Relaxed structures: VAl5

The outermost plane of Al on both faces of a (10-10) film of VAl5 was replaced by Ga, In or Tl. The film has 36 atoms in its cell. They relaxed, at the in-plane lattice that an earlier step gave it.

A (10-10) film of VAl5, about 13 Å thick ({11-20} on the underlying hexagonal axes), spin-polarized, relaxed in PBEsol:
36
Lattice="4.8653 0 0 0 8.7945 0 0 0 24.2965" pbc="T T F"
Al 3.305 4.421 6.561
Al 0 6.596 6.569
Al 1.56 8.771 6.561
V 0 2.199 6.738
Al 2.433 2.199 7.938
Al 0.832 4.414 7.92
Al 4.034 8.778 7.92
Al 2.433 6.596 8.024
V 0 6.596 9.312
Al 1.555 0.004 9.402
Al 0 2.199 9.432
Al 3.31 4.393 9.402
V 2.433 2.199 10.738
Al 0.85 4.412 10.726
Al 4.015 8.78 10.726
Al 2.433 6.596 10.756
Al 1.639 0 12.148
Al 3.226 4.397 12.148
Al 0 6.596 12.126
Al 0 2.199 12.171
Al 2.433 2.199 13.541
Al 4.015 0.015 13.57
Al 0.85 4.383 13.57
V 2.433 6.596 13.559
Al 3.31 4.401 14.894
Al 0 6.596 14.864
Al 1.555 8.79 14.894
V 0 2.199 14.985
Al 2.433 2.199 16.273
Al 4.034 0.017 16.377
Al 0.832 4.38 16.377
Al 2.433 6.596 16.358
V 0 6.596 17.559
Al 1.56 0.024 17.736
Al 0 2.199 17.728
Al 3.305 4.373 17.736

A (10-10) film of VAl5, about 13 Å thick ({11-20} on the underlying hexagonal axes), spin-polarized, relaxed in r2SCAN (doubtful):
36
Lattice="4.8653 0 0 0 8.7945 0 0 0 24.2965" pbc="T T F"
Al 3.3 4.439 6.568
Al 0 6.596 6.569
Al 1.566 8.753 6.568
V 0 2.199 6.704
Al 2.433 2.199 7.923
Al 0.847 4.421 7.925
Al 4.019 8.77 7.925
Al 2.433 6.596 8.009
V 0 6.596 9.325
Al 1.56 0.002 9.386
Al 0 2.199 9.427
Al 3.305 4.396 9.386
V 2.433 2.199 10.73
Al 0.849 4.412 10.727
Al 2.433 6.596 10.748
Al 4.017 8.779 10.727
Al 1.633 0 12.148
Al 3.233 4.397 12.148
Al 0 6.596 12.129
Al 0 2.199 12.167
Al 2.433 2.199 13.549
Al 4.017 0.015 13.57
Al 0.849 4.382 13.57
V 2.433 6.596 13.566
Al 3.305 4.399 14.91
Al 0 6.596 14.869
Al 1.56 8.793 14.91
V 0 2.199 14.971
Al 2.433 2.199 16.288
Al 4.019 0.024 16.372
Al 0.847 4.373 16.372
Al 2.433 6.596 16.374
V 0 6.596 17.592
Al 1.566 0.041 17.729
Al 0 2.199 17.728
Al 3.3 4.356 17.729

A (10-10) film of VAl5, about 13 Å thick ({11-20} on the underlying hexagonal axes), with Ga for the outermost Al, spin-polarized, relaxed in PBEsol:
36
Lattice="4.8653 0 0 0 8.7945 0 0 0 24.174" pbc="T T F"
Ga 0 6.596 6.441
Ga 3.339 4.424 6.5
Ga 1.527 8.767 6.5
V 0 2.199 6.684
Al 0.84 4.421 7.844
Al 4.025 8.771 7.844
Al 2.433 2.199 7.889
Al 2.433 6.596 7.933
V 0 6.596 9.245
Al 1.547 0.002 9.347
Al 3.319 4.395 9.347
Al 0 2.199 9.371
V 2.433 2.199 10.685
Al 0.853 4.409 10.663
Al 2.433 6.596 10.687
Al 4.013 8.782 10.663
Al 1.64 0 12.087
Al 0 2.199 12.114
Al 3.226 4.397 12.087
Al 0 6.596 12.06
Al 4.013 0.012 13.511
Al 2.433 2.199 13.487
Al 0.853 4.385 13.511
V 2.433 6.596 13.489
Al 3.319 4.399 14.827
Al 0 6.596 14.803
Al 1.547 8.792 14.827
V 0 2.199 14.929
Al 2.433 2.199 16.241
Al 4.025 0.024 16.33
Al 0.84 4.373 16.33
Al 2.433 6.596 16.285
V 0 6.596 17.49
Ga 1.527 0.027 17.674
Ga 0 2.199 17.733
Ga 3.339 4.37 17.674

A (10-10) film of VAl5, about 13 Å thick ({11-20} on the underlying hexagonal axes), with Ga for the outermost Al, spin-polarized, relaxed in r2SCAN (doubtful):
36
Lattice="4.8653 0 0 0 8.7945 0 0 0 24.174" pbc="T T F"
Ga 0 6.596 6.447
Ga 3.319 4.435 6.498
Ga 1.546 8.757 6.498
V 0 2.199 6.645
Al 0.856 4.428 7.849
Al 4.009 8.763 7.849
Al 2.433 2.199 7.875
Al 2.433 6.596 7.915
Al 3.31 4.398 9.329
V 0 6.596 9.258
Al 1.555 8.794 9.329
Al 0 2.199 9.369
V 2.433 2.199 10.68
Al 0.85 4.41 10.661
Al 2.433 6.596 10.676
Al 4.016 8.782 10.661
Al 1.633 0 12.087
Al 0 2.199 12.111
Al 3.232 4.397 12.087
Al 0 6.596 12.063
Al 4.016 0.013 13.513
Al 2.433 2.199 13.498
Al 0.85 4.384 13.513
V 2.433 6.596 13.494
Al 1.555 0.001 14.845
Al 3.31 4.396 14.845
Al 0 6.596 14.805
V 0 2.199 14.916
Al 4.009 0.031 16.325
Al 2.433 2.199 16.259
Al 0.856 4.366 16.325
Al 2.433 6.596 16.299
V 0 6.596 17.529
Ga 1.546 0.038 17.676
Ga 0 2.199 17.727
Ga 3.319 4.359 17.676

A (10-10) film of VAl5, about 13 Å thick ({11-20} on the underlying hexagonal axes), with In for the outermost Al, spin-polarized, relaxed in PBEsol:
36
Lattice="4.8653 0 0 0 8.7945 0 0 0 24.174" pbc="T T F"
In 0 6.596 5.799
In 1.956 0.21 5.991
In 2.909 4.187 5.991
V 0 2.199 6.603
Al 0.643 4.477 7.779
Al 4.223 8.715 7.779
Al 2.433 2.199 8.001
Al 2.433 6.596 7.97
Al 0 2.199 9.324
Al 3.277 4.41 9.337
V 0 6.596 9.258
Al 1.588 8.781 9.337
V 2.433 2.199 10.695
Al 0.835 4.412 10.653
Al 2.433 6.596 10.714
Al 4.031 8.78 10.653
Al 1.638 0 12.087
Al 0 2.199 12.093
Al 3.227 4.397 12.087
Al 0 6.596 12.081
Al 4.031 0.015 13.521
Al 2.433 2.199 13.46
Al 0.835 4.382 13.521
V 2.433 6.596 13.479
Al 1.588 0.013 14.837
Al 3.277 4.384 14.837
V 0 2.199 14.916
Al 0 6.596 14.85
Al 2.433 2.199 16.204
Al 2.433 6.596 16.173
Al 4.223 0.08 16.395
Al 0.643 4.317 16.395
V 0 6.596 17.571
In 2.909 4.607 18.183
In 1.956 8.585 18.183
In 0 2.199 18.375

A (10-10) film of VAl5, about 13 Å thick ({11-20} on the underlying hexagonal axes), with Tl for the outermost Al, spin-polarized, relaxed in PBEsol:
36
Lattice="4.8653 0 0 0 8.7945 0 0 0 24.174" pbc="T T F"
Tl 0 6.596 5.571
Tl 2.134 0.406 5.734
Tl 2.731 3.991 5.734
V 0 2.199 6.581
Al 0.604 4.499 7.747
Al 4.262 8.692 7.747
Al 2.433 2.199 8.023
Al 2.433 6.596 7.999
Al 0 2.199 9.309
Al 3.273 4.409 9.332
V 0 6.596 9.266
Al 1.592 8.783 9.332
Al 0.83 4.411 10.648
Al 4.035 8.78 10.648
V 2.433 2.199 10.697
Al 2.433 6.596 10.727
Al 1.636 0 12.087
Al 0 2.199 12.085
Al 3.229 4.397 12.087
Al 0 6.596 12.089
Al 2.433 2.199 13.447
Al 4.035 0.014 13.526
Al 0.83 4.383 13.526
V 2.433 6.596 13.477
Al 1.592 0.012 14.842
Al 3.273 4.385 14.842
V 0 2.199 14.908
Al 0 6.596 14.865
Al 2.433 2.199 16.175
Al 2.433 6.596 16.151
Al 4.262 0.102 16.427
Al 0.604 4.295 16.427
V 0 6.596 17.593
Tl 2.731 4.803 18.44
Tl 2.134 8.388 18.44
Tl 0 2.199 18.603

A (10-10) film of VAl5, about 13 Å thick ({11-20} on the underlying hexagonal axes), with Tl for the outermost Al, spin-polarized, relaxed in r2SCAN (doubtful):
36
Lattice="4.8653 0 0 0 8.7945 0 0 0 24.174" pbc="T T F"
Tl 2.222 0.445 5.606
Tl 2.643 3.952 5.606
Tl 0 6.596 5.575
V 0 2.199 6.548
Al 0.726 4.466 7.821
Al 4.14 8.726 7.821
Al 2.433 2.199 7.994
Al 2.433 6.596 7.98
Al 0 2.199 9.321
Al 3.279 4.399 9.298
V 0 6.596 9.284
Al 1.586 8.792 9.298
V 2.433 2.199 10.697
Al 0.833 4.405 10.662
Al 2.433 6.596 10.734
Al 4.032 8.786 10.662
Al 1.632 0 12.087
Al 0 2.199 12.077
Al 3.233 4.397 12.087
Al 0 6.596 12.097
Al 2.433 2.199 13.44
Al 4.032 0.008 13.512
Al 0.833 4.389 13.512
V 2.433 6.596 13.477
Al 1.586 0.002 14.876
V 0 2.199 14.89
Al 3.279 4.395 14.876
Al 0 6.596 14.853
Al 2.433 2.199 16.194
Al 2.433 6.596 16.18
Al 4.14 0.068 16.353
Al 0.726 4.329 16.353
V 0 6.596 17.626
Tl 0 2.199 18.599
Tl 2.643 4.842 18.568
Tl 2.222 8.349 18.568
